Crystal record: IrNi3 (Pmm2)

IrNi3 was built from IrCo3 (Pmm2; itself made from Co by substitution) by replacing Co by Ni.

PBEsol: plane-wave DFT (Quantum ESPRESSO), gave the structure
MACE-MPA-0: machine-learned potential, relaxed for itself
BLYP: plane-wave DFT (VASP), relaxed for itself
PBE: all-electron DFT (FLEUR), at the PBEsol geometry

Computing times, on virtual CPUs of a shared server
Method | k-points | One run
PBEsol (Quantum ESPRESSO) | 14×9×8 | 1.9 min on 8 CPUs
BLYP (VASP) | 14×9×8 | not given
PBE (FLEUR) | 14×9×8 | not given
MACE-MPA-0 | n/a | under 1 s on 1 CPU
One run is the wall time to compute the 4-atom cell from scratch, at fixed geometry with those k-points, plus any analysis of its bands, orbitals and charges, which differs between methods.

The density of states is a broadened average over interpolated bands, and can be 20% or more from the value at the Fermi level itself. Bulk IrNi3 was computed with parallel spins. At its relaxed geometry under PBEsol, the lower of two antiparallel starts ends about 20 meV per magnetic atom higher, and no other order was tried.

The crystal is orthorhombic (Pmm2). Its primitive cell in POSCAR format:
IrNi3
1.0
2.5771 0 0
0 4.1103 0
0 0 4.3447
Ni Ir
3 1
Direct
0 0 0.173
0.5 0.5 0.3318
0.5 0 0.6642
0 0.5 0.8311

Property | Method and value
Formation energy (eV/atom) | PBEsol gives 0.050, MACE-MPA-0 gives 0.035, BLYP gives 0.022
Spin moment per atom (μB) | PBEsol gives 0.58, BLYP gives 0.58, PBE gives 0.48
Volume per atom (Å³) | PBEsol gives 11.51, MACE-MPA-0 gives 11.96, BLYP gives 12.66
Bulk modulus (GPa) | MACE-MPA-0 gives 242
Density of states at E_F (states/eV per atom) | PBEsol gives 1.61, BLYP gives 1.78, PBE gives 1.71
Shear modulus (GPa) | MACE-MPA-0 gives 100
Debye temperature from elasticity (K) | MACE-MPA-0 gives 409
Highest phonon at Γ (cm⁻¹) | MACE-MPA-0 gives 248

It has no band gap in PBEsol, and the states at the Fermi level are mainly Ni d and Ir d. In VASP, PBEsol gives a spin moment per atom of 0.49 μB.

At 0 K, PBEsol in the program VASP finds no imaginary vibration at the zone centre. In PBEsol it is unstable against its elements.